Relaxed structures: Ta3Ge4Si2

Films of Ta3Ge4Si2 with (001) faces were cut to different thicknesses. Each has the bulk's composition, and bare surfaces. Indices refer to the conventional cell of the ordered crystal (C222). On the hexagonal axes of the simpler crystal in which Si and Ge aren't told apart, (001) is of the type {0001}. The in-plane lattice was held at the bulk's, and all atoms relaxed.

The (001) surface of Ta3Ge4Si2 (C222), 6.7 Å film, relaxed in PBEsol (GPAW):
9
Lattice="4.8858 0 0 -2.4399 4.233 0 0 0 17.4189" pbc="T T F"
Ge -0.027 1.428 6.375
Ge 2.473 2.805 6.375
Ta 2.443 0 6.638
Si 3.744 0.66 8.709
Ta 1.223 2.117 8.709
Si -1.298 3.573 8.709
Ta -1.22 2.117 10.78
Ge 1.25 0.69 11.044
Ge 1.196 3.543 11.044

The (001) surface of Ta3Ge4Si2 (C222), 13.3 Å film, relaxed in PBEsol (GPAW):
18
Lattice="4.8858 0 0 -2.4399 4.233 0 0 0 24.0918" pbc="T T F"
Ge -0.003 1.457 6.319
Ge 2.449 2.776 6.319
Ta 2.443 0 6.624
Si 3.755 0.695 8.66
Ta 1.223 2.117 8.708
Si -1.309 3.538 8.66
Ge 1.215 0.665 10.905
Ta -1.22 2.117 10.9
Ge 1.231 3.568 10.905
Ta 2.443 0 13.192
Ge -0.03 1.385 13.186
Ge 2.476 2.848 13.186
Si 3.719 0.633 15.431
Ta 1.223 2.117 15.384
Si -1.273 3.6 15.431
Ta -1.22 2.117 17.467
Ge 1.264 0.725 17.773
Ge 1.182 3.508 17.773

The (001) surface of Ta3Ge4Si2 (C222), 20.0 Å film, relaxed in PBEsol (GPAW):
27
Lattice="4.8858 0 0 -2.4399 4.233 0 0 0 30.7646" pbc="T T F"
Ge 0.002 1.448 6.305
Ge 2.444 2.785 6.305
Ta 2.443 0 6.62
Si 3.762 0.701 8.644
Si -1.316 3.532 8.644
Ta 1.223 2.117 8.699
Ge 1.22 0.658 10.887
Ta -1.22 2.117 10.892
Ge 1.226 3.575 10.887
Ta 2.443 0 13.196
Ge -0.014 1.381 13.158
Ge 2.46 2.852 13.158
Si 3.713 0.678 15.382
Ta 1.223 2.117 15.382
Si -1.267 3.555 15.382
Ge 1.204 0.677 17.607
Ta -1.22 2.117 17.569
Ge 1.242 3.556 17.607
Ta 2.443 0 19.872
Ge -0.039 1.385 19.878
Ge 2.485 2.848 19.878
Si 3.717 0.624 22.121
Ta 1.223 2.117 22.065
Si -1.271 3.609 22.121
Ta -1.22 2.117 24.145
Ge 1.254 0.725 24.46
Ge 1.192 3.508 24.46
